Relaxed structures: Ta2MoReS8

Biaxial strain was applied to Ta2MoReS8 in the (100) plane. Positive strain is tensile. Indices refer to the conventional cell of the ordered crystal (Cm). The atoms and the rest of the lattice relaxed, so that the only stress is the imposed one.

Ta2MoReS8 (Cm), relaxed in r2SCAN+D3(BJ) (VASP):
{"group": "Cm", "cell": {"a": 12.325, "b": 3.242, "c": 11.179, "beta": 98.86}, "sites": [["Mo", "2a", 0.0005, 0, 0.996], ["Re", "2a", 0.4992, 0, 0.751], ["S", "2a", 0.124, 0, 0.8514], ["S", "2a", 0.1269, 0.5, 0.6113], ["S", "2a", 0.1275, 0.5, 0.0993], ["S", "2a", 0.1279, 0, 0.3572], ["S", "2a", 0.3702, 0, 0.5682], ["S", "2a", 0.372, 0.5, 0.3124], ["S", "2a", 0.3736, 0, 0.0562], ["S", "2a", 0.3754, 0.5, 0.8106], ["Ta", "2a", 0.0002, 0.5, 0.2476], ["Ta", "2a", 0.4985, 0.5, 0.5048]]}

Ta2MoReS8 (Cm), -1.2% biaxial strain in the (100) plane, relaxed in r2SCAN+D3(BJ) (VASP):
{"group": "Cm", "cell": {"a": 12.388, "b": 3.203, "c": 11.045, "beta": 98.63}, "sites": [["Mo", "2a", 0.0005, 0, 0.9962], ["Re", "2a", 0.4992, 0, 0.7512], ["S", "2a", 0.1245, 0, 0.8515], ["S", "2a", 0.1274, 0.5, 0.6112], ["S", "2a", 0.1281, 0.5, 0.0992], ["S", "2a", 0.1282, 0, 0.3569], ["S", "2a", 0.3697, 0, 0.5683], ["S", "2a", 0.3716, 0.5, 0.3124], ["S", "2a", 0.373, 0, 0.0562], ["S", "2a", 0.375, 0.5, 0.811], ["Ta", "2a", 0.0002, 0.5, 0.2471], ["Ta", "2a", 0.4985, 0.5, 0.5048]]}

Ta2MoReS8 (Cm), -1.2% biaxial strain in the (100) plane, relaxed in PBE+D3(BJ) (VASP):
{"group": "Cm", "cell": {"a": 12.101, "b": 3.182, "c": 10.983, "beta": 98.73}, "sites": [["Mo", "2a", 0.0007, 0, 0.9964], ["Re", "2a", 0.4989, 0, 0.751], ["S", "2a", 0.1286, 0, 0.8522], ["S", "2a", 0.1317, 0.5, 0.6117], ["S", "2a", 0.1326, 0.5, 0.0998], ["S", "2a", 0.1327, 0, 0.3576], ["S", "2a", 0.3649, 0, 0.5675], ["S", "2a", 0.3673, 0.5, 0.3116], ["S", "2a", 0.369, 0, 0.0557], ["S", "2a", 0.3707, 0.5, 0.8109], ["Ta", "2a", 0.0004, 0.5, 0.2471], ["Ta", "2a", 0.4983, 0.5, 0.5046]]}

Ta2MoReS8 (Cm), +1.2% biaxial strain in the (100) plane, relaxed in r2SCAN+D3(BJ) (VASP):
{"group": "Cm", "cell": {"a": 12.267, "b": 3.281, "c": 11.313, "beta": 99.03}, "sites": [["Mo", "2a", 0.0004, 0, 0.9959], ["Re", "2a", 0.4992, 0, 0.7509], ["S", "2a", 0.1236, 0, 0.851], ["S", "2a", 0.1265, 0.5, 0.6114], ["S", "2a", 0.1269, 0.5, 0.0993], ["S", "2a", 0.1276, 0, 0.3573], ["S", "2a", 0.3708, 0, 0.5683], ["S", "2a", 0.3723, 0.5, 0.3125], ["S", "2a", 0.3741, 0, 0.0563], ["S", "2a", 0.3759, 0.5, 0.8103], ["Ta", "2a", 0.0002, 0.5, 0.2479], ["Ta", "2a", 0.4985, 0.5, 0.5049]]}

Ta2MoReS8 (Cm), +1.2% biaxial strain in the (100) plane, relaxed in PBE+D3(BJ) (VASP):
{"group": "Cm", "cell": {"a": 11.982, "b": 3.259, "c": 11.25, "beta": 99.19}, "sites": [["Mo", "2a", 0.0006, 0, 0.9961], ["Re", "2a", 0.499, 0, 0.7507], ["S", "2a", 0.1276, 0, 0.8518], ["S", "2a", 0.1306, 0.5, 0.6121], ["S", "2a", 0.1312, 0.5, 0.0999], ["S", "2a", 0.1321, 0, 0.3582], ["S", "2a", 0.3661, 0, 0.5674], ["S", "2a", 0.3682, 0.5, 0.3116], ["S", "2a", 0.3702, 0, 0.0556], ["S", "2a", 0.3718, 0.5, 0.81], ["Ta", "2a", 0.0004, 0.5, 0.248], ["Ta", "2a", 0.4983, 0.5, 0.5047]]}

Ta2MoReS8 (Cm), +2.4% biaxial strain in the (100) plane, relaxed in r2SCAN+D3(BJ) (VASP):
{"group": "Cm", "cell": {"a": 12.21, "b": 3.32, "c": 11.447, "beta": 99.18}, "sites": [["Mo", "2a", 0.0004, 0, 0.9957], ["Re", "2a", 0.4992, 0, 0.7508], ["S", "2a", 0.1231, 0, 0.8507], ["S", "2a", 0.126, 0.5, 0.6114], ["S", "2a", 0.1264, 0.5, 0.0993], ["S", "2a", 0.1273, 0, 0.3574], ["S", "2a", 0.3712, 0, 0.5685], ["S", "2a", 0.3727, 0.5, 0.3127], ["S", "2a", 0.3746, 0, 0.0564], ["S", "2a", 0.3763, 0.5, 0.8101], ["Ta", "2a", 0.0002, 0.5, 0.2481], ["Ta", "2a", 0.4985, 0.5, 0.5049]]}

Ta2MoReS8 (Cm), +2.4% biaxial strain in the (100) plane, relaxed in PBE+D3(BJ) (VASP):
{"group": "Cm", "cell": {"a": 11.928, "b": 3.298, "c": 11.383, "beta": 99.37}, "sites": [["Mo", "2a", 0.0006, 0, 0.9959], ["Re", "2a", 0.499, 0, 0.7506], ["S", "2a", 0.127, 0, 0.8514], ["S", "2a", 0.1302, 0.5, 0.6122], ["S", "2a", 0.1306, 0.5, 0.0999], ["S", "2a", 0.1317, 0, 0.3583], ["S", "2a", 0.3666, 0, 0.5675], ["S", "2a", 0.3687, 0.5, 0.3118], ["S", "2a", 0.3708, 0, 0.0557], ["S", "2a", 0.3723, 0.5, 0.8097], ["Ta", "2a", 0.0004, 0.5, 0.2483], ["Ta", "2a", 0.4983, 0.5, 0.5048]]}

Ta2MoReS8 (Cm), +2.4% biaxial strain in the (100) plane, other dimensions held, relaxed in r2SCAN+D3(BJ) (VASP):
{"group": "Cm", "cell": {"a": 12.331, "b": 3.32, "c": 11.447, "beta": 99.07}, "sites": [["Mo", "2a", 0.0004, 0, 0.9957], ["Re", "2a", 0.4992, 0, 0.7508], ["S", "2a", 0.122, 0, 0.8505], ["S", "2a", 0.1249, 0.5, 0.6113], ["S", "2a", 0.1251, 0.5, 0.099], ["S", "2a", 0.1261, 0, 0.3571], ["S", "2a", 0.3725, 0, 0.5688], ["S", "2a", 0.3738, 0.5, 0.313], ["S", "2a", 0.3757, 0, 0.0566], ["S", "2a", 0.3775, 0.5, 0.8102], ["Ta", "2a", 0.0002, 0.5, 0.2481], ["Ta", "2a", 0.4986, 0.5, 0.505]]}

Ta2MoReS8 (Cm), +2.4% biaxial strain in the (100) plane, other dimensions held, relaxed in PBE+D3(BJ) (VASP):
{"group": "Cm", "cell": {"a": 12.046, "b": 3.298, "c": 11.383, "beta": 99.19}, "sites": [["Mo", "2a", 0.0005, 0, 0.9959], ["Re", "2a", 0.499, 0, 0.7506], ["S", "2a", 0.1258, 0, 0.8511], ["S", "2a", 0.1291, 0.5, 0.6119], ["S", "2a", 0.1293, 0.5, 0.0994], ["S", "2a", 0.1304, 0, 0.3579], ["S", "2a", 0.3679, 0, 0.5679], ["S", "2a", 0.3698, 0.5, 0.3123], ["S", "2a", 0.3719, 0, 0.056], ["S", "2a", 0.3735, 0.5, 0.81], ["Ta", "2a", 0.0003, 0.5, 0.2483], ["Ta", "2a", 0.4985, 0.5, 0.5048]]}
